Ta3HfC4 (P4/mmm)

This crystal was modelled from Ta3TiC4 (P4/mmm; itself made from TaC by substitution) by replacing Ti by Hf.

How was it computed?
We optimised the atoms and lattice with plane-wave PBEsol, keeping the symmetry. For comparison we relaxed it with the machine-learned potential PET-OMat-S and r2SCAN.

Computing times, on virtual CPUs of a shared Intel Xeon (Granite Rapids) server
Method | k-points | One run
PBEsol | 11×11×4 | 38 s on 1 CPU
r2SCAN | 11×11×4 | 27 s on 1 CPU
PET-OMat-S | n/a | under 1 s on 1 CPU
One run is the wall time to compute the 8-atom cell from scratch, at fixed geometry with those k-points, plus any analysis of its bands, orbitals and charges, which differs between methods.

The formation energy's elemental references include diamond-cubic C. The resistivity is only the part that phonons cause in a perfect, ordered crystal, by the Boltzmann equation with harmonic phonons and no thermal expansion. In tests, half of 39 compounds measured 1.2 to 2 times PBEsol's, in part from their defects. A third measured more, carbides often several times as much, and a few somewhat less. Spin-orbit coupling is left out, and can matter with Hf or Ta: in tests with Ta, W, Re, Ir and Pt, leaving it out put the resistivity 4 to 36% low. The mean over directions is the inverse of the mean conductivity, and is near a polycrystal's value.

What does the calculation predict?
Method | Formation energy (eV/atom) | Volume per atom (Å³) | Resistivity from phonons at 300 K (mean over directions), in μΩ cm | Bulk modulus (GPa)
PBEsol | −0.772 | 11.21 | 19.5 | 320
PET-OMat-S | −0.746 | 11.51 | n/a | 290
r2SCAN | −0.847 | 11.40 | n/a | 315

It has no band gap in PBEsol, and the states at the Fermi level are mainly Ta d and C p.

What is known of its stability?
At 0 K, PBEsol finds no imaginary vibration in a supercell of 144 atoms.

Where are the atoms?
The crystal is tetragonal, P4/mmm (No. 123), with a = 3.165 Å, c = 8.956 Å. Its sites are C 2g (0, 0, 0.253), 1d (1/2, 1/2, 1/2), 1c (1/2, 1/2, 0); Hf 1a (0, 0, 0); Ta 2h (1/2, 1/2, 0.251), 1b (0, 0, 1/2).